Computed properties of MnCo8Ni (P3m1)

MnCo8Ni was modelled from FeCo8Ni (P3m1; itself made from Co by substitution) by replacing Fe by Mn.

Method
Structure relaxed by PBEsol in the program VASP. Relaxed separately: the machine-learned potential PET-OMat-S.

Computing times, on virtual CPUs of a shared server
Method | k-points | One run
PBEsol (VASP) | 14×14×2 | 4.1 min on 16 CPUs
PET-OMat-S | n/a | under 1 s on 1 CPU
One run is the wall time to compute the 10-atom cell from scratch, at fixed geometry with those k-points, plus any analysis of its bands, orbitals and charges, which differs between methods.

The formation energy's elemental references include antiferromagnetic fcc Mn. The spins were started parallel, and another order may lie lower.

Properties
Formation energy (eV/atom): PET-OMat-S gives 0.015
Volume per atom (Å³): PET-OMat-S gives 10.75
Bulk modulus (GPa): PET-OMat-S gives 132

Stability
At 0 K, PET-OMat-S finds no imaginary vibration at the zone centre.

Structure
data_MnCo8Ni
_symmetry_space_group_name_H-M 'P3m1'
_symmetry_Int_Tables_number 156
_cell_length_a 2.45
_cell_length_b 2.45
_cell_length_c 19.722
_cell_angle_alpha 90
_cell_angle_beta 90
_cell_angle_gamma 120
loop_
_atom_site_label
_atom_site_fract_x
_atom_site_fract_y
_atom_site_fract_z
Mn1 0 0 0.8504
Co1 0 0 0.0486
Co2 0.3333 0.6667 0.1487
Co3 0 0 0.249
Co4 0.3333 0.6667 0.3499
Co5 0 0 0.4495
Co6 0 0 0.6524
Co7 0.3333 0.6667 0.7524
Co8 0.3333 0.6667 0.9481
Ni1 0.3333 0.6667 0.5511